Sn4SeTe7 (Cm)

This crystal was modelled from Mo4SeTe7 (Cm; itself made from MoTe2 by substitution) by replacing Mo by Sn.

Structure relaxed by r2SCAN+rVV10 in our DFT code. Relaxed separately: rVV10 (our DFT code).

Computing times, on virtual CPUs of a shared AMD EPYC server
Method | k-points | One run
r2SCAN+rVV10 (our DFT code) | 9×5×9 | 3.1 min on 4 CPUs
r2SCAN+rVV10 (VASP) | 9×5×9 | not given
rVV10 (our DFT code) | 9×5×9 | 3.1 min on 2 CPUs
HSE06 (our DFT code) | 5×3×5 | 2 min on 8 CPUs
HSE12s (our DFT code) | 5×3×5 | 1.7 min on 8 CPUs
One run is the wall time to compute the 12-atom cell from scratch, at fixed geometry with those k-points, plus any analysis of its bands, orbitals and charges, which differs between methods.

The cell's proportions changed by 46% as it relaxed. A machine-learned potential finds that this structure, once disturbed, distorts and gains at least 56 meV per atom. The density of states is a broadened average over interpolated bands, and can be 20% or more from the value at the Fermi level itself.

data_Sn4SeTe7
_symmetry_space_group_name_H-M 'Cm'
_symmetry_Int_Tables_number 8
_cell_length_a 26.317
_cell_length_b 4.296
_cell_length_c 7.088
_cell_angle_alpha 90
_cell_angle_beta 103.93
_cell_angle_gamma 90
loop_
_atom_site_label
_atom_site_fract_x
_atom_site_fract_y
_atom_site_fract_z
Se1 0.1864 0 0.8323
Sn1 0.6284 0 0.9298
Sn2 0.8733 0 0.5607
Sn3 0.128 0 0.45
Sn4 0.3739 0 0.0622
Te1 0.8067 0 0.1593
Te2 0.5424 0 0.1606
Te3 0.6936 0 0.3401
Te4 0.9597 0 0.3388
Te5 0.3071 0 0.6621
Te6 0.0406 0 0.6632
Te7 0.4598 0 0.8409

Property | Method and value
Formation energy (eV/atom) | r2SCAN+rVV10 gives −0.089, rVV10 gives −0.089
Volume per atom (Å³) | r2SCAN+rVV10 gives 32.41, rVV10 gives 34.66
Density of states within 0.4 eV of E_F (states/eV per atom) | r2SCAN+rVV10 gives 0.34, rVV10 gives 0.36

It has no band gap in r2SCAN+rVV10, and the states at the Fermi level are mainly Te p.